Computed properties of Cs4Pd2Te3Se (C2/m)

Cs4Pd2Te3Se was derived from Cs2PdTe2 (Pbam) by replacing 25% of the Te by Se in an ordered pattern, then rearranging the Se and Te atoms into a pattern of space group Cm.

How was it computed?
HSE06: hybrid DFT (our DFT code), gave the structure
r2SCAN: meta-GGA DFT (our DFT code), relaxed for itself
MACE-MPA-0: machine-learned potential, relaxed for itself

Computing times, on virtual CPUs of a shared AMD EPYC server
Method | k-points | One run
HSE06 (our DFT code) | 3×3×2 | 2 min on 6 CPUs
r2SCAN (our DFT code) | 3×3×2 | 79 s on 2 CPUs
r2SCAN+rVV10 (our DFT code) | 3×3×2 | 54 s on 4 CPUs
Hartree-Fock (VASP) | 2×2×1 | not given
MACE-MPA-0 | n/a | under 1 s on 1 CPU
One run is the wall time to compute the 20-atom cell from scratch, at fixed geometry with those k-points, plus any analysis of its bands, orbitals and charges, which differs between methods.

Spin-orbit coupling is left out of the properties listed below, though the crystal holds Te.

What does the calculation predict?
Band gap (eV): HSE06 gives 1.79, r2SCAN gives 1.25
Formation energy (eV/atom): HSE06 gives −0.985, r2SCAN gives −0.993, MACE-MPA-0 gives −0.841
Volume per atom (Å³): HSE06 gives 37.18, r2SCAN gives 37.04, MACE-MPA-0 gives 38.28
Bulk modulus (GPa): MACE-MPA-0 gives 19

In HSE06 the gap is indirect. Hartree-Fock typically makes a semiconductor's gap 5.9 eV too wide. Hartree-Fock in the program VASP disagrees on the band gap, giving 6.92 eV.

What is known of its stability?
At 0 K, PBEsol in our DFT code finds no imaginary vibration at the zone centre. In HSE06 another ordering, of space group Pm, lies 2 meV/atom lower.

Where are the atoms?
data_Cs4Pd2Te3Se
_symmetry_space_group_name_H-M 'C2/m'
_symmetry_Int_Tables_number 12
_cell_length_a 14.048
_cell_length_b 8.052
_cell_length_c 13.149
_cell_angle_alpha 90
_cell_angle_beta 90.37
_cell_angle_gamma 90
loop_
_atom_site_label
_atom_site_fract_x
_atom_site_fract_y
_atom_site_fract_z
Pd1 0 0.2383 0
Pd2 0.25 0.25 0.5
Se1 0.0778 0 0.0937
Te1 0.5756 0 0.0954
Te2 0.3263 0 0.3982
Te3 0.1758 0 0.6035
Cs1 0.0571 0.2454 0.3421
Cs2 0.3024 0.2469 0.1461